Relaxed structures: Ti5S4

In Ti5S4, a fraction x of the Ti atoms was replaced by Fe. Every composition used one cell of 9 atoms with 5 of these sites, and the atoms and the lattice relaxed.

Ti5S4 (I4/m), relaxed in SOGGA (VASP):
{"group": "I4/m", "cell": {"a": 9.27, "c": 3.286}, "sites": [["S", "8h", 0.0602, 0.2649, 0], ["Ti", "2a", 0, 0, 0], ["Ti", "8h", 0.1278, 0.8009, 0.5]]}

Ti4FeS4 (I4/m), spin-polarized, relaxed in PBEsol (our DFT code):
{"group": "I4/m", "cell": {"a": 9.096, "c": 3.289}, "sites": [["Fe", "2a", 0, 0, 0], ["S", "8h", 0.0634, 0.2681, 0], ["Ti", "8h", 0.1199, 0.8042, 0.5]]}

Ti4FeS4 (I4/m), spin-polarized, relaxed in HSE06 (our DFT code):
{"group": "I4/m", "cell": {"a": 9.191, "c": 3.293}, "sites": [["Fe", "2a", 0, 0, 0], ["S", "8h", 0.0642, 0.2696, 0], ["Ti", "8h", 0.1205, 0.8037, 0.5]]}

Ti2Fe3S4 (Cm), spin-polarized, relaxed in PBEsol (our DFT code):
{"group": "Cm", "cell": {"a": 12.39, "b": 3.204, "c": 8.854, "beta": 134.36}, "sites": [["Fe", "2a", 0.1226, 0.5, 0.9181], ["Fe", "2a", 0.2918, 0, 0.6729], ["Fe", "2a", 0.376, 0, 0.0751], ["S", "2a", 0.0604, 0, 0.3319], ["S", "2a", 0.2298, 0.5, 0.7914], ["S", "2a", 0.2701, 0, 0.2019], ["S", "2a", 0.4458, 0.5, 0.6813], ["Ti", "2a", 0.2098, 0.5, 0.3353], ["Ti", "2a", 0.4937, 0.5, 0.992]]}

Ti2Fe3S4 (Cm), spin-polarized, relaxed in SOGGA (VASP):
{"group": "Cm", "cell": {"a": 12.337, "b": 3.184, "c": 8.812, "beta": 134.3}, "sites": [["Fe", "2a", 0.1199, 0.5, 0.3276], ["Fe", "2a", 0.2042, 0.5, 0.08], ["Fe", "2a", 0.3014, 0, 0.9271], ["S", "2a", 0.0675, 0, 0.7961], ["S", "2a", 0.2277, 0.5, 0.6687], ["S", "2a", 0.2648, 0, 0.3181], ["S", "2a", 0.4393, 0.5, 0.2108], ["Ti", "2a", 0.0016, 0, 0.0076], ["Ti", "2a", 0.3737, 0, 0.664]]}

TiFe4S4 (I4/m), spin-polarized, relaxed in PBEsol (our DFT code):
{"group": "I4/m", "cell": {"a": 8.472, "c": 3.248}, "sites": [["Fe", "8h", 0.1122, 0.7941, 0.5], ["S", "8h", 0.0601, 0.2728, 0], ["Ti", "2a", 0, 0, 0]]}

Fe5S4 (I4/m), spin-polarized, relaxed in r2SCAN (our DFT code):
{"group": "I4/m", "cell": {"a": 8.947, "c": 3.432}, "sites": [["Fe", "2a", 0, 0, 0], ["Fe", "8h", 0.1107, 0.8085, 0.5], ["S", "8h", 0.0706, 0.2672, 0]]}

Fe5S4 (I4/m), spin-polarized, relaxed in PBEsol (our DFT code):
{"group": "I4/m", "cell": {"a": 8.047, "c": 3.331}, "sites": [["Fe", "2a", 0, 0, 0], ["Fe", "8h", 0.1198, 0.7884, 0.5], ["S", "8h", 0.051, 0.2666, 0]]}

Fe5S4 (I4/m), spin-polarized, relaxed in SOGGA (VASP):
{"group": "I4/m", "cell": {"a": 8.023, "c": 3.321}, "sites": [["Fe", "2a", 0, 0, 0], ["Fe", "8h", 0.1208, 0.79, 0.5], ["S", "8h", 0.0509, 0.2672, 0]]}
